Orthorhombic Cd2LuPt from first principles

This crystal was derived from Mg2LaPd (Cmcm) by replacing Pd by Pt, then replacing Mg by Cd, then replacing La by Lu.

Our DFT code relaxed the cell in r2SCAN, with our DFT code's soft PAW datasets, plane waves to 500 eV, Gaussian smearing of 0.1 eV. That geometry also served for the hybrid HSE06 (our DFT code). A copy was also relaxed with PBEsol (our DFT code) and the machine-learned potential PET-OMat-S.

Computing times, on virtual CPUs of a shared AMD EPYC server
Method | k-points | One run
r2SCAN (our DFT code) | 9×9×4 | 94 s on 1 CPU
r2SCAN (VASP) | 9×9×4 | not given
PBEsol (our DFT code) | 9×9×4 | 60 s on 1 CPU
r2SCAN+SOC (our DFT code) | 9×9×4 | 80 s on 4 CPUs
HSE06 (our DFT code) | 7×7×3 | 49 s on 6 CPUs
PET-OMat-S | n/a | under 1 s on 1 CPU
One run is the wall time to compute the 8-atom cell from scratch, at fixed geometry with those k-points, plus any analysis of its bands, orbitals and charges, which differs between methods.

HSE06 tends to make a metal's bands too wide and its moments too large, so a GGA is often nearer to measurement. The density of states is a broadened average over interpolated bands, and can be 20% or more from the value at the Fermi level itself.

The crystal is orthorhombic (Cmcm). Its primitive cell in fractional coordinates:
a, b, c = 5.242, 5.242, 8.693 Å; α, β, γ = 90°, 90°, 134.94°
Cd 0.6411 0.3589 0.0459
Cd 0.3589 0.6411 0.9541
Cd 0.3589 0.6411 0.5459
Cd 0.6411 0.3589 0.4541
Pt 0.2326 0.7674 0.25
Pt 0.7674 0.2326 0.75
Lu 0.9356 0.0644 0.25
Lu 0.0644 0.9356 0.75

Property | r2SCAN | HSE06 | PBEsol | PET-OMat-S
Formation energy (eV/atom) | −0.667 | n/a | −0.598 | −0.622
Volume per atom (Å³) | 21.14 | n/a | 20.60 | 21.70
Bulk modulus (GPa) | n/a | n/a | 98 | 82
Density of states at E_F (states/eV per atom) | 0.41 | 0.30 | 0.43 | n/a
Highest phonon at Γ (cm⁻¹) | n/a | n/a | 159 | 151

It has no band gap in r2SCAN. It has none in HSE06 either.

At 0 K, PBEsol finds no imaginary vibration at the zone centre.